Relaxed structures: Zr4SnPN2

One point defect at a time was put into Zr4SnPN2: Sn vacancy; O interstitial. The perfect cell has 32 atoms. Its lattice was held, and the atoms relaxed.

Zr4SnPN2 (P-6m2), relaxed in PBEsol:
{"group": "P-6m2", "cell": {"a": 3.334, "c": 13.191}, "sites": [["N", "2i", "2/3", "1/3", 0.2699], ["P", "1d", "1/3", "2/3", 0.5], ["Sn", "1a", 0, 0, 0], ["Zr", "2g", 0, 0, 0.3646], ["Zr", "2h", "1/3", "2/3", 0.1795]]}

Zr4SnPN2 (P-6m2), relaxed in r2SCAN+D3(BJ):
{"group": "P-6m2", "cell": {"a": 3.357, "c": 13.181}, "sites": [["N", "2i", "2/3", "1/3", 0.2706], ["P", "1d", "1/3", "2/3", 0.5], ["Sn", "1a", 0, 0, 0], ["Zr", "2g", 0, 0, 0.365], ["Zr", "2h", "1/3", "2/3", 0.1791]]}

A neutral Sn vacancy in Zr4SnPN2 (P-6m2), 32-atom cell, relaxed in r2SCAN:
{"group": "P-6m2", "cell": {"a": 6.748, "c": 13.225}, "sites": [["N", "2h", "1/3", "2/3", 0.266], ["N", "6n", 0.3354, 0.1677, 0.2702], ["P", "1f", "2/3", "1/3", 0.5], ["P", "3k", 0.1666, 0.3333, 0.5], ["Sn", "3j", 0.0034, 0.5017, 0], ["Zr", "2g", 0, 0, 0.3644], ["Zr", "2i", "2/3", "1/3", 0.1785], ["Zr", "6n", 0.1643, 0.3286, 0.179], ["Zr", "6n", 0.5001, 0.0002, 0.365]]}

A neutral Sn vacancy in Zr4SnPN2 (P-6m2), 32-atom cell, relaxed in PBEsol:
{"group": "P-6m2", "cell": {"a": 6.667, "c": 13.191}, "sites": [["N", "2h", "1/3", "2/3", 0.2654], ["N", "6n", 0.3346, 0.1673, 0.2692], ["P", "1f", "2/3", "1/3", 0.5], ["P", "3k", 0.1666, 0.3331, 0.5], ["Sn", "3j", 0.0021, 0.5011, 0], ["Zr", "2g", 0, 0, 0.3638], ["Zr", "2i", "2/3", "1/3", 0.1788], ["Zr", "6n", 0.1651, 0.3303, 0.1788], ["Zr", "6n", 0.5001, 0.0003, 0.3646]]}

A neutral Sn vacancy in Zr4SnPN2 (P-6m2), 32-atom cell, relaxed in r2SCAN+D3(BJ):
{"group": "P-6m2", "cell": {"a": 6.715, "c": 13.181}, "sites": [["N", "2h", "1/3", "2/3", 0.2657], ["N", "6n", 0.3353, 0.1676, 0.2699], ["P", "1f", "2/3", "1/3", 0.5], ["P", "3k", 0.1666, 0.3332, 0.5], ["Sn", "3j", 0.003, 0.5015, 0], ["Zr", "2g", 0, 0, 0.3643], ["Zr", "2i", "2/3", "1/3", 0.1781], ["Zr", "6n", 0.1642, 0.3285, 0.1782], ["Zr", "6n", 0.5001, 0.0001, 0.3649]]}

A neutral O interstitial in Zr4SnPN2 (P-6m2), 32-atom cell, relaxed in r2SCAN:
{"group": "P3m1", "cell": {"a": 6.748, "c": 13.225}, "sites": [["N", "1a", 0, 0, 0.2872], ["N", "1a", 0, 0, 0.7295], ["N", "3d", 0.5024, 0.0048, 0.7276], ["N", "3d", 0.5046, 0.0091, 0.2699], ["O", "1a", 0, 0, 0.1014], ["P", "1b", "1/3", "2/3", 0.5013], ["P", "3d", 0.3333, 0.1667, 0.5001], ["Sn", "1c", "2/3", "1/3", 0.9996], ["Sn", "3d", 0.1798, 0.3597, 0.9945], ["Zr", "1b", "1/3", "2/3", 0.1826], ["Zr", "1b", "1/3", "2/3", 0.8106], ["Zr", "1c", "2/3", "1/3", 0.366], ["Zr", "1c", "2/3", "1/3", 0.6341], ["Zr", "3d", 0.1658, 0.3316, 0.6341], ["Zr", "3d", 0.1682, 0.3365, 0.3662], ["Zr", "3d", 0.3214, 0.1607, 0.1793], ["Zr", "3d", 0.3317, 0.1659, 0.8208]]}

A neutral O interstitial in Zr4SnPN2 (P-6m2), 32-atom cell, relaxed in PBEsol:
{"group": "P3m1", "cell": {"a": 6.667, "c": 13.191}, "sites": [["N", "1a", 0, 0, 0.2845], ["N", "1a", 0, 0, 0.7302], ["N", "3d", 0.5019, 0.0038, 0.7284], ["N", "3d", 0.5032, 0.0064, 0.2694], ["O", "1a", 0, 0, 0.0996], ["P", "1b", "1/3", "2/3", 0.5013], ["P", "3d", 0.3335, 0.1668, 0.5001], ["Sn", "1c", "2/3", "1/3", 0.9996], ["Sn", "3d", 0.1786, 0.3571, 0.9947], ["Zr", "1b", "1/3", "2/3", 0.182], ["Zr", "1b", "1/3", "2/3", 0.8113], ["Zr", "1c", "2/3", "1/3", 0.3658], ["Zr", "1c", "2/3", "1/3", 0.6345], ["Zr", "3d", 0.1658, 0.3316, 0.6344], ["Zr", "3d", 0.1681, 0.3363, 0.3661], ["Zr", "3d", 0.3236, 0.1618, 0.18], ["Zr", "3d", 0.3323, 0.1662, 0.8205]]}

A neutral O interstitial in Zr4SnPN2 (P-6m2), 32-atom cell, relaxed in r2SCAN+D3(BJ):
{"group": "P3m1", "cell": {"a": 6.715, "c": 13.181}, "sites": [["N", "1a", 0, 0, 0.2863], ["N", "1a", 0, 0, 0.7297], ["N", "3d", 0.5024, 0.0048, 0.7278], ["N", "3d", 0.5045, 0.009, 0.2697], ["O", "1a", 0, 0, 0.1001], ["P", "1b", "1/3", "2/3", 0.5013], ["P", "3d", 0.3332, 0.1666, 0.5001], ["Sn", "1c", "2/3", "1/3", 0.9997], ["Sn", "3d", 0.1796, 0.3592, 0.9947], ["Zr", "1b", "1/3", "2/3", 0.1822], ["Zr", "1b", "1/3", "2/3", 0.8112], ["Zr", "1c", "2/3", "1/3", 0.3661], ["Zr", "1c", "2/3", "1/3", 0.6341], ["Zr", "3d", 0.1658, 0.3317, 0.6342], ["Zr", "3d", 0.1683, 0.3365, 0.3662], ["Zr", "3d", 0.3222, 0.1611, 0.179], ["Zr", "3d", 0.3318, 0.1659, 0.8213]]}
